Relaxed structures: MgY2AlN

One point defect at a time was put into MgY2AlN: Mg vacancy; Y-on-Al antisite; Y vacancy. The perfect cell has 30 atoms. Its lattice was held, and the atoms relaxed.

A neutral Mg vacancy in MgY2AlN (P4/mmm), 30-atom cell, relaxed in r2SCAN:
{"group": "I4/mmm", "cell": {"a": 6.786, "c": 25.752}, "sites": [["Al", "4c", 0, 0.5, 0], ["Al", "8g", 0, 0.5, 0.1664], ["Mg", "2b", 0, 0, 0.5], ["Mg", "4e", 0, 0, 0.1679], ["Mg", "4e", 0, 0, 0.3353], ["N", "4e", 0, 0, 0.0883], ["N", "4e", 0, 0, 0.2508], ["N", "4e", 0, 0, 0.4173], ["Y", "8f", 0.25, 0.25, 0.25], ["Y", "16m", 0.2446, 0.2446, 0.0808]]}

A neutral Mg vacancy in MgY2AlN (P4/mmm), 30-atom cell, relaxed in PBEsol:
{"group": "I4/mmm", "cell": {"a": 6.727, "c": 25.628}, "sites": [["Al", "4c", 0, 0.5, 0], ["Al", "8g", 0, 0.5, 0.1663], ["Mg", "2b", 0, 0, 0.5], ["Mg", "4e", 0, 0, 0.1676], ["Mg", "4e", 0, 0, 0.3351], ["N", "4e", 0, 0, 0.0873], ["N", "4e", 0, 0, 0.2507], ["N", "4e", 0, 0, 0.4173], ["Y", "8f", 0.25, 0.25, 0.25], ["Y", "16m", 0.245, 0.245, 0.0808]]}

A neutral Y-on-Al antisite in MgY2AlN (P4/mmm), 30-atom cell, relaxed in r2SCAN:
{"group": "I4/mmm", "cell": {"a": 6.786, "c": 25.752}, "sites": [["Al", "2b", 0, 0, 0.5], ["Al", "4e", 0, 0, 0.1658], ["Al", "4e", 0, 0, 0.3309], ["Mg", "4c", 0, 0.5, 0], ["Mg", "8g", 0, 0.5, 0.1684], ["N", "4d", 0, 0.5, 0.25], ["N", "8g", 0, 0.5, 0.0867], ["Y", "2a", 0, 0, 0], ["Y", "8f", 0.25, 0.25, 0.25], ["Y", "16m", 0.2433, 0.2433, 0.4122]]}

A neutral Y-on-Al antisite in MgY2AlN (P4/mmm), 30-atom cell, relaxed in PBEsol:
{"group": "I4/mmm", "cell": {"a": 6.727, "c": 25.628}, "sites": [["Al", "2b", 0, 0, 0.5], ["Al", "4e", 0, 0, 0.1656], ["Al", "4e", 0, 0, 0.331], ["Mg", "4c", 0, 0.5, 0], ["Mg", "8g", 0, 0.5, 0.1682], ["N", "4d", 0, 0.5, 0.25], ["N", "8g", 0, 0.5, 0.0858], ["Y", "2a", 0, 0, 0], ["Y", "8f", 0.25, 0.25, 0.25], ["Y", "16m", 0.2438, 0.2438, 0.4123]]}

A neutral Y vacancy in MgY2AlN (P4/mmm), 30-atom cell, relaxed in r2SCAN:
{"group": "Fmmm", "cell": {"a": 9.597, "b": 9.597, "c": 25.752}, "sites": [["Al", "8c", 0, 0.25, 0.25], ["Al", "16m", 0, 0.242, 0.0827], ["Mg", "8d", 0.25, 0, 0.25], ["Mg", "16n", 0.2163, 0, 0.0785], ["N", "8g", 0.2358, 0, 0.5], ["N", "16n", 0.2499, 0, 0.334], ["Y", "4b", 0, 0, 0.5], ["Y", "8e", 0.25, 0.25, 0], ["Y", "8i", 0, 0, 0.1689], ["Y", "8i", 0, 0, 0.3363], ["Y", "16j", 0.25, 0.25, 0.1642]]}

A neutral Y vacancy in MgY2AlN (P4/mmm), 30-atom cell, relaxed in PBEsol:
{"group": "Fmmm", "cell": {"a": 9.514, "b": 9.514, "c": 25.628}, "sites": [["Al", "8c", 0, 0.25, 0.25], ["Al", "16m", 0, 0.2426, 0.0827], ["Mg", "8d", 0.25, 0, 0.25], ["Mg", "16n", 0.217, 0, 0.0789], ["N", "8g", 0.2359, 0, 0.5], ["N", "16n", 0.2498, 0, 0.3342], ["Y", "4b", 0, 0, 0.5], ["Y", "8e", 0.25, 0.25, 0], ["Y", "8i", 0, 0, 0.169], ["Y", "8i", 0, 0, 0.3363], ["Y", "16j", 0.25, 0.25, 0.1644]]}
